Relaxed structures: Y3InN2

One point defect at a time was put into Y3InN2: Y-on-In antisite; Y interstitial. The perfect cell has 36 atoms. Its lattice was held, and the atoms relaxed.

A neutral Y-on-In antisite in Y3InN2 (P63/mmc), 36-atom cell, relaxed in r2SCAN:
{"group": "P-62m", "cell": {"a": 6.067, "c": 21.4}, "sites": [["In", "1b", 0, 0, 0.5], ["In", "2c", "1/3", "2/3", 0], ["In", "2d", "1/3", "2/3", 0.5], ["N", "6i", 0, 0.3326, 0.3204], ["N", "6i", 0, 0.6656, 0.1858], ["Y", "1a", 0, 0, 0], ["Y", "2e", 0, 0, 0.252], ["Y", "4h", "1/3", "2/3", 0.2521], ["Y", "6i", 0, 0.3378, 0.1261], ["Y", "6i", 0, 0.6666, 0.3788]]}

A neutral Y-on-In antisite in Y3InN2 (P63/mmc), 36-atom cell, relaxed in PBEsol:
{"group": "P-62m", "cell": {"a": 6.002, "c": 21.294}, "sites": [["In", "1b", 0, 0, 0.5], ["In", "2c", "1/3", "2/3", 0], ["In", "2d", "1/3", "2/3", 0.5], ["N", "6i", 0, 0.3328, 0.32], ["N", "6i", 0, 0.6661, 0.1849], ["Y", "1a", 0, 0, 0], ["Y", "2e", 0, 0, 0.2516], ["Y", "4h", "1/3", "2/3", 0.2516], ["Y", "6i", 0, 0.3376, 0.1262], ["Y", "6i", 0, 0.6665, 0.3776]]}

A neutral Y interstitial in Y3InN2 (P63/mmc), 36-atom cell, relaxed in r2SCAN:
{"group": "P-62m", "cell": {"a": 6.067, "c": 21.4}, "sites": [["In", "3f", 0, 0.6806, 0], ["In", "3g", 0, 0.533, 0.5], ["N", "2e", 0, 0, 0.3077], ["N", "4h", "1/3", "2/3", 0.3118], ["N", "6i", 0, 0.335, 0.177], ["Y", "1b", 0, 0, 0.5], ["Y", "2e", 0, 0, 0.1194], ["Y", "4h", "1/3", "2/3", 0.1176], ["Y", "6i", 0, 0.3288, 0.3686], ["Y", "6i", 0, 0.6669, 0.2434]]}

A neutral Y interstitial in Y3InN2 (P63/mmc), 36-atom cell, relaxed in PBEsol:
{"group": "P31m", "cell": {"a": 6.002, "c": 21.294}, "sites": [["In", "3c", 0, 0.5313, 0.7483], ["In", "3c", 0, 0.6624, 0.2483], ["N", "1a", 0, 0, 0.5572], ["N", "1a", 0, 0, 0.9394], ["N", "2b", "1/3", "2/3", 0.5606], ["N", "2b", "1/3", "2/3", 0.9361], ["N", "3c", 0, 0.3329, 0.0711], ["N", "3c", 0, 0.3329, 0.4256], ["Y", "1a", 0, 0, 0.1294], ["Y", "1a", 0, 0, 0.3673], ["Y", "1a", 0, 0, 0.7483], ["Y", "2b", "1/3", "2/3", 0.1287], ["Y", "2b", "1/3", "2/3", 0.368], ["Y", "3c", 0, 0.3297, 0.8798], ["Y", "3c", 0, 0.3298, 0.6169], ["Y", "3c", 0, 0.6674, 0.0043], ["Y", "3c", 0, 0.6674, 0.4923]]}
